Relaxed structures: HfZrTi2N4

Films of HfZrTi2N4 with (11-20) faces were cut to different thicknesses. Each has the bulk's composition, and bare surfaces. The in-plane lattice was held at the bulk's, and all atoms relaxed.

The (11-20) surface of HfZrTi2N4 (R-3m), 4.7 Å film, relaxed in PBE (Quantum ESPRESSO):
24
Lattice="10.3155 0.0003 0 -0.9524 5.3445 0 0 0 16.1341" pbc="T T F"
N 6.186 2.065 6.54
Hf -0.476 2.672 6.536
N 3.177 3.279 6.54
Zr 5.158 0 6.571
N 8.871 0.674 6.57
N 0.492 4.67 6.57
Ti 2.345 1.415 6.721
Ti 7.018 3.93 6.721
Hf 0 0 8.067
N 3.693 0.648 8.067
Ti 7.534 1.289 8.067
N 0.921 2.058 8.067
Zr 4.682 2.672 8.067
N 8.442 3.287 8.067
Ti 1.829 4.056 8.067
N 5.67 4.696 8.067
Ti 2.345 1.415 9.413
Ti 7.018 3.93 9.413
Zr 5.158 0 9.563
N 8.871 0.674 9.564
N 6.186 2.065 9.595
Hf -0.476 2.672 9.598
N 3.177 3.279 9.595
N 0.492 4.67 9.564

The (11-20) surface of HfZrTi2N4 (R-3m), 6.3 Å film, relaxed in PBE (Quantum ESPRESSO):
32
Lattice="10.3155 0.0003 0 -0.9524 5.3445 0 0 0 17.7011" pbc="T T F"
Zr 5.158 0 6.559
N 8.869 0.67 6.574
N 6.178 2.057 6.562
Hf -0.476 2.672 6.557
N 3.185 3.288 6.562
N 0.494 4.675 6.574
Ti 2.334 1.375 6.766
Ti 7.029 3.97 6.766
Hf 0 0 8.003
N 3.683 0.642 8
Ti 7.496 1.323 7.952
N 0.933 2.04 8.02
Zr 4.682 2.672 8.034
N 8.43 3.305 8.02
Ti 1.867 4.021 7.952
N 5.68 4.702 8
Zr 5.158 0 9.667
N 8.906 0.633 9.681
Ti 2.343 1.349 9.749
N 6.156 2.03 9.701
Hf -0.476 2.672 9.698
N 3.207 3.315 9.701
Ti 7.02 3.996 9.749
N 0.457 4.712 9.681
Ti 7.505 1.297 10.936
Ti 1.858 4.047 10.936
Hf 0 0 11.144
N 3.661 0.616 11.139
N 0.971 2.003 11.127
Zr 4.682 2.672 11.142
N 8.392 3.342 11.127
N 5.702 4.729 11.139

The (11-20) surface of HfZrTi2N4 (R-3m), 7.8 Å film, relaxed in PBE (Quantum ESPRESSO):
40
Lattice="10.3155 0.0003 0 -0.9524 5.3445 0 0 0 19.2682" pbc="T T F"
Hf -0.476 2.672 6.523
Zr 5.158 0 6.578
N 8.877 0.685 6.59
N 6.185 2.059 6.556
N 3.178 3.286 6.556
N 0.486 4.659 6.59
Ti 2.326 1.419 6.766
Ti 7.037 3.925 6.766
Ti 7.503 1.296 7.926
Ti 1.86 4.049 7.926
Hf 0 0 7.983
N 3.681 0.65 8.025
N 0.938 2.042 8.041
Zr 4.682 2.672 7.996
N 8.425 3.303 8.041
N 5.682 4.695 8.025
Zr 5.158 0 9.634
N 8.883 0.644 9.634
Ti 2.359 1.335 9.634
N 6.18 2.027 9.634
Hf -0.476 2.672 9.634
N 3.183 3.318 9.634
Ti 7.004 4.01 9.634
N 0.481 4.7 9.634
N 3.681 0.65 11.243
N 0.938 2.042 11.227
N 8.425 3.303 11.227
N 5.682 4.695 11.243
Hf 0 0 11.285
Ti 7.503 1.296 11.342
Zr 4.682 2.672 11.272
Ti 1.86 4.049 11.342
Ti 2.326 1.419 12.502
Ti 7.037 3.925 12.502
Zr 5.158 0 12.69
N 8.877 0.685 12.678
N 6.185 2.059 12.712
Hf -0.476 2.672 12.745
N 3.178 3.286 12.712
N 0.486 4.659 12.678
